Computed properties of ZnCdTi4O10 (Amm2)

ZnCdTi4O10 was derived from ZnTi2O5 (Cmcm) by replacing 50% of the Zn by Cd in an ordered pattern.

Method
HSE06: hybrid DFT, gave the structure
r2SCAN: meta-GGA DFT, relaxed for itself
SevenNet-0: machine-learned potential, relaxed for itself

Computing times, on virtual CPUs of a shared Intel Xeon server
Method | k-points | One run
HSE06 | 6×6×2 | 4.7 min on 2 CPUs
r2SCAN | 8×8×2 | 2.5 min on 2 CPUs
r2SCAN (second run) | 8×8×2 | 1.7 min on 1 CPU
HSEsol | 6×6×2 | 2.9 min on 2 CPUs
SevenNet-0 | n/a | under 1 s on 1 CPU
One run is the wall time to compute the 16-atom cell from scratch, at fixed geometry with those k-points, plus any analysis of its bands, orbitals and charges, which differs between methods. Semilocal runs correct the energies, forces and stresses of HSE06 and HSEsol for a coarse k-mesh, and a single run's time leaves them out.

The HSE06 k-mesh is coarse, which can put its gap about 0.05 eV off.

Properties
Property | Method and value
Band gap (eV) | HSE06 gives 4.79, r2SCAN gives 3.31
Formation energy (eV/atom) | HSE06 gives −2.676, r2SCAN gives −2.766, SevenNet-0 gives −2.579
Volume per atom (Å³) | HSE06 gives 13.90, r2SCAN gives 13.84, SevenNet-0 gives 14.39
Bulk modulus (GPa) | SevenNet-0 gives 82
Harmonic-mean hole mass (m_e) | r2SCAN gives 1.90
Shear modulus (GPa) | SevenNet-0 gives 19

In HSE06 the gap is direct. The tight-binding model GFN1-xTB disagrees on the band gap, giving 1.44 eV.

Stability
At 0 K, HSE06 finds no imaginary vibration at the zone centre. Its HSE06 energy of mixing from ZnTi2O5 and CdTi2O5 in the Cmcm structure is +8 meV/atom.

Structure
Orthorhombic, Amm2 (No. 38), with a = 11.638 Å, b = 3.671 Å, c = 10.414 Å
O 2b (1/2, 0, 0.7132), 2a (0, 0, 0.3061), 4c (0.1167, 0, 0.0504), 4c (0.3681, 0, 0.9467), 4c (0.3186, 0, 0.2330), 4c (0.1730, 0, 0.7618)
Ti 4c (0.1473, 0, 0.2073), 4c (0.3441, 0, 0.7897)
Cd 2b (1/2, 0, 0.0892)
Zn 2a (0, 0, 0.9132)